Relaxed structures: YAg2Al2

In YAg2Al2, one Al atom in 12 (5-fold site) was replaced by Zn, Cd or In. All runs used one cell of 30 atoms, in which the atoms and the lattice relaxed.

YAg2Al2 (Cmme), relaxed in r2SCAN (VASP):
{"group": "Cmme", "cell": {"a": 6.014, "b": 6.062, "c": 10.845}, "sites": [["Ag", "4a", 0.25, 0, 0], ["Ag", "4g", 0, 0.25, 0.6352], ["Al", "4b", 0.25, 0, 0.5], ["Al", "4g", 0, 0.25, 0.8642], ["Y", "4g", 0, 0.25, 0.2526]]}

YAg2Al2 (Cmme), relaxed in PBEsol (VASP):
{"group": "Cmme", "cell": {"a": 5.968, "b": 6.014, "c": 10.791}, "sites": [["Ag", "4a", 0.25, 0, 0], ["Ag", "4g", 0, 0.25, 0.6357], ["Al", "4b", 0.25, 0, 0.5], ["Al", "4g", 0, 0.25, 0.8641], ["Y", "4g", 0, 0.25, 0.2523]]}

Zn substituting for Al (5-fold site) in YAg2Al2 (Cmme), 1 in 12, relaxed in r2SCAN (VASP):
{"group": "Cmm2", "cell": {"a": 6.051, "b": 18.017, "c": 10.869}, "sites": [["Ag", "2a", 0, 0, 0.633], ["Ag", "2b", 0, 0.5, 0.3654], ["Ag", "4c", 0.25, 0.25, 0.9994], ["Ag", "4e", 0, 0.1669, 0.3636], ["Ag", "4e", 0, 0.3332, 0.6363], ["Ag", "8f", 0.25, 0.417, 0.0012], ["Al", "2b", 0, 0.5, 0.137], ["Al", "4c", 0.25, 0.25, 0.4999], ["Al", "4e", 0, 0.1669, 0.135], ["Al", "4e", 0, 0.334, 0.8651], ["Al", "8f", 0.2499, 0.416, 0.4996], ["Y", "2a", 0, 0, 0.2535], ["Y", "2b", 0, 0.5, 0.7465], ["Y", "4e", 0, 0.1664, 0.7481], ["Y", "4e", 0, 0.333, 0.2521], ["Zn", "2a", 0, 0, 0.8624]]}

Zn substituting for Al (5-fold site) in YAg2Al2 (Cmme), 1 in 12, relaxed in PBEsol (VASP):
{"group": "Cmm2", "cell": {"a": 6.001, "b": 17.868, "c": 10.82}, "sites": [["Ag", "2a", 0, 0, 0.6328], ["Ag", "2b", 0, 0.5, 0.3647], ["Ag", "4c", 0.25, 0.25, 0.9999], ["Ag", "4e", 0, 0.167, 0.3631], ["Ag", "4e", 0, 0.3332, 0.6373], ["Ag", "8f", 0.2494, 0.0827, 0.0007], ["Al", "2b", 0, 0.5, 0.137], ["Al", "4c", 0.25, 0.25, 0.5002], ["Al", "4e", 0, 0.1666, 0.1353], ["Al", "4e", 0, 0.3339, 0.8654], ["Al", "8f", 0.2494, 0.4159, 0.4994], ["Y", "2a", 0, 0, 0.2534], ["Y", "2b", 0, 0.5, 0.7473], ["Y", "4e", 0, 0.166, 0.7489], ["Y", "4e", 0, 0.3331, 0.2515], ["Zn", "2a", 0, 0, 0.8611]]}

Cd substituting for Al (5-fold site) in YAg2Al2 (Cmme), 1 in 12, relaxed in r2SCAN (VASP):
{"group": "Cmm2", "cell": {"a": 6.059, "b": 18.063, "c": 10.985}, "sites": [["Ag", "2a", 0, 0, 0.6203], ["Ag", "2b", 0, 0.5, 0.3689], ["Ag", "4c", 0.25, 0.25, 0.9965], ["Ag", "4e", 0, 0.1678, 0.3626], ["Ag", "4e", 0, 0.3328, 0.6365], ["Ag", "8f", 0.2421, 0.4143, 0.0099], ["Al", "2b", 0, 0.5, 0.1432], ["Al", "4c", 0.25, 0.25, 0.4994], ["Al", "4e", 0, 0.1689, 0.1363], ["Al", "4e", 0, 0.3354, 0.8635], ["Al", "8f", 0.2479, 0.4137, 0.4973], ["Cd", "2a", 0, 0, 0.8606], ["Y", "2a", 0, 0, 0.2558], ["Y", "2b", 0, 0.5, 0.7355], ["Y", "4e", 0, 0.1688, 0.745], ["Y", "4e", 0, 0.333, 0.2537]]}

Cd substituting for Al (5-fold site) in YAg2Al2 (Cmme), 1 in 12, relaxed in PBEsol (VASP):
{"group": "Cmm2", "cell": {"a": 6.006, "b": 17.907, "c": 10.94}, "sites": [["Ag", "2a", 0, 0, 0.6201], ["Ag", "2b", 0, 0.5, 0.3679], ["Ag", "4c", 0.25, 0.25, 0.9967], ["Ag", "4e", 0, 0.168, 0.3621], ["Ag", "4e", 0, 0.3328, 0.6377], ["Ag", "8f", 0.2434, 0.4149, 0.0094], ["Al", "2b", 0, 0.5, 0.1431], ["Al", "4c", 0.25, 0.25, 0.4998], ["Al", "4e", 0, 0.1688, 0.1366], ["Al", "4e", 0, 0.3354, 0.8641], ["Al", "8f", 0.2475, 0.4136, 0.4971], ["Cd", "2a", 0, 0, 0.8589], ["Y", "2a", 0, 0, 0.2563], ["Y", "2b", 0, 0.5, 0.7367], ["Y", "4e", 0, 0.1685, 0.7459], ["Y", "4e", 0, 0.3331, 0.2527]]}

In substituting for Al (5-fold site) in YAg2Al2 (Cmme), 1 in 12, relaxed in r2SCAN (VASP):
{"group": "Cmm2", "cell": {"a": 6.077, "b": 18.107, "c": 10.934}, "sites": [["Ag", "2a", 0, 0, 0.6182], ["Ag", "2b", 0, 0.5, 0.3673], ["Ag", "4c", 0.25, 0.25, 0.9985], ["Ag", "4e", 0, 0.1677, 0.3642], ["Ag", "4e", 0, 0.3328, 0.6368], ["Ag", "8f", 0.2425, 0.4142, 0.0081], ["Al", "2b", 0, 0.5, 0.1407], ["Al", "4c", 0.25, 0.25, 0.5001], ["Al", "4e", 0, 0.168, 0.1369], ["Al", "4e", 0, 0.3339, 0.8642], ["Al", "8f", 0.2458, 0.4139, 0.4974], ["In", "2a", 0, 0, 0.8593], ["Y", "2a", 0, 0, 0.2558], ["Y", "2b", 0, 0.5, 0.739], ["Y", "4e", 0, 0.1686, 0.7455], ["Y", "4e", 0, 0.3332, 0.2527]]}

In substituting for Al (5-fold site) in YAg2Al2 (Cmme), 1 in 12, relaxed in PBEsol (VASP):
{"group": "Cmm2", "cell": {"a": 6.03, "b": 17.962, "c": 10.874}, "sites": [["Ag", "2a", 0, 0, 0.6196], ["Ag", "2b", 0, 0.5, 0.3666], ["Ag", "4c", 0.25, 0.25, 0.9984], ["Ag", "4e", 0, 0.1678, 0.3637], ["Ag", "4e", 0, 0.3329, 0.6371], ["Ag", "8f", 0.243, 0.4143, 0.0078], ["Al", "2b", 0, 0.5, 0.1404], ["Al", "4c", 0.25, 0.25, 0.5003], ["Al", "4e", 0, 0.1681, 0.1369], ["Al", "4e", 0, 0.3339, 0.8642], ["Al", "8f", 0.2462, 0.4141, 0.4973], ["In", "2a", 0, 0, 0.8594], ["Y", "2a", 0, 0, 0.2553], ["Y", "2b", 0, 0.5, 0.7402], ["Y", "4e", 0, 0.1684, 0.746], ["Y", "4e", 0, 0.3333, 0.2522]]}
